Relaxed structures: YTaGa6

Films of YTaGa6 with (100) faces were cut to different thicknesses. Each has the bulk's composition, and bare surfaces. Indices refer to the conventional cell of the ordered crystal (I4mm). The in-plane lattice was held at the bulk's, and all atoms relaxed.

The (100) surface of YTaGa6 (I4mm), 4.0 Å film, relaxed in PBE:
16
Lattice="17.8164 0 0 0 4.0134 0 0 0 15.0067" pbc="T T F"
Ga 0.165 0 5.839
Ga 16.348 2.007 5.859
Ga 8.52 0 6.43
Ga 1.672 2.007 6.367
Y 10.669 2.007 6.44
Ga 12.869 0 6.748
Ga 5.149 0 7.481
Ta 6.966 2.007 7.451
Ga 14.057 2.007 7.526
Ta 15.874 0 7.556
Ga 3.961 2.007 8.258
Y 1.76 0 8.566
Ga 10.58 0 8.64
Ga 17.428 2.007 8.576
Ga 7.44 0 9.148
Ga 9.073 2.007 9.168

The (100) surface of YTaGa6 (I4mm), 6.0 Å film, relaxed in PBE:
24
Lattice="17.8164 0 0 0 4.0134 0 0 0 17.0133" pbc="T T F"
Ga 8.844 0 6.199
Ga 1.515 2.007 6.241
Y 11.09 2.007 6.254
Ga 17.416 0 6.378
Ga 13.442 0 6.472
Ga 15.388 2.007 6.489
Ga 5.082 0 6.574
Ta 7.052 2.007 6.772
Y 2.157 0 8.507
Ga 7.093 0 8.507
Ga 11.182 0 8.507
Ta 15.593 0 8.507
Ga 4.665 2.007 8.507
Ga 9.143 2.007 8.507
Ga 13.443 2.007 8.507
Ga 17.586 2.007 8.507
Ta 7.052 2.007 10.241
Ga 5.082 0 10.439
Ga 13.442 0 10.541
Ga 15.388 2.007 10.524
Ga 17.416 0 10.635
Ga 8.844 0 10.814
Ga 1.515 2.007 10.772
Y 11.09 2.007 10.759

The (100) surface of YTaGa6 (I4mm), 8.0 Å film, relaxed in PBE:
32
Lattice="17.8164 0 0 0 4.0134 0 0 0 19.02" pbc="T T F"
Ga 1.079 2.007 5.707
Ga 17.135 0 6.174
Ga 8.946 0 6.435
Ga 5.183 0 6.492
Ga 15.263 2.007 6.495
Y 11.176 2.007 6.598
Ga 13.469 0 6.712
Ta 7.13 2.007 6.883
Y 2.086 0 7.893
Ga 4.64 2.007 8.299
Ga 17.679 2.007 8.252
Ga 6.984 0 8.614
Ta 15.715 0 8.64
Ga 9.108 2.007 8.739
Ga 11.221 0 8.825
Ga 13.534 2.007 8.761
Ga 2.313 2.007 10.195
Ga 0.2 0 10.281
Ga 4.625 0 10.259
Ta 6.807 2.007 10.38
Ga 15.892 2.007 10.406
Ga 13.548 0 10.721
Ga 8.771 0 10.768
Y 10.994 2.007 11.127
Ta 16.038 0 12.137
Ga 4.561 2.007 12.308
Y 2.268 0 12.422
Ga 6.355 0 12.525
Ga 14.091 2.007 12.528
Ga 0.038 2.007 12.585
Ga 8.227 2.007 12.846
Ga 9.987 0 13.313

The (100) surface of YTaGa6 (I4mm), 10.0 Å film, relaxed in PBE:
40
Lattice="17.8164 0 0 0 4.0134 0 0 0 21.0267" pbc="T T F"
Ga 1.352 2.007 6.095
Ga 8.756 0 6.235
Y 11.11 2.007 6.269
Ga 17.349 0 6.39
Ga 4.939 0 6.577
Ga 13.504 0 6.557
Ga 15.445 2.007 6.561
Ta 6.919 2.007 6.847
Y 2.161 0 8.298
Ga 11.038 0 8.363
Ga 9.018 2.007 8.431
Ga 4.642 2.007 8.512
Ga 13.498 2.007 8.542
Ga 17.694 2.007 8.524
Ga 6.85 0 8.632
Ta 15.7 0 8.684
Ga 0.041 0 10.513
Ga 4.621 0 10.513
Ga 8.979 0 10.513
Ga 13.452 0 10.513
Ga 2.235 2.007 10.513
Ta 7.053 2.007 10.513
Y 11.092 2.007 10.513
Ga 15.629 2.007 10.513
Ta 15.7 0 12.343
Ga 6.85 0 12.395
Ga 4.642 2.007 12.514
Ga 13.498 2.007 12.484
Ga 17.694 2.007 12.503
Ga 9.018 2.007 12.596
Y 2.161 0 12.729
Ga 11.038 0 12.664
Ta 6.919 2.007 14.18
Ga 4.939 0 14.45
Ga 13.504 0 14.47
Ga 15.445 2.007 14.466
Ga 17.349 0 14.636
Ga 8.756 0 14.791
Y 11.11 2.007 14.757
Ga 1.352 2.007 14.932
